Relaxed structures: Pt4Ni3Ga

In Pt4Ni3Ga, every Pt atom was replaced by Co, Pd or Ir. Each began in the structure of Pt4Ni3Ga, and the atoms and the lattice relaxed within its symmetry.

Co4Ni3Ga (I4/mmm), held on the lattice of Pt4Ni3Ga, spin-polarized, relaxed in PBEsol (VASP) (doubtful):
{"group": "I4/mmm", "cell": {"a": 3.844, "c": 14.269}, "sites": [["Co", "8g", 0, 0.5, 0.131], ["Ga", "2b", 0, 0, 0.5], ["Ni", "2a", 0, 0, 0], ["Ni", "4e", 0, 0, 0.251]]}
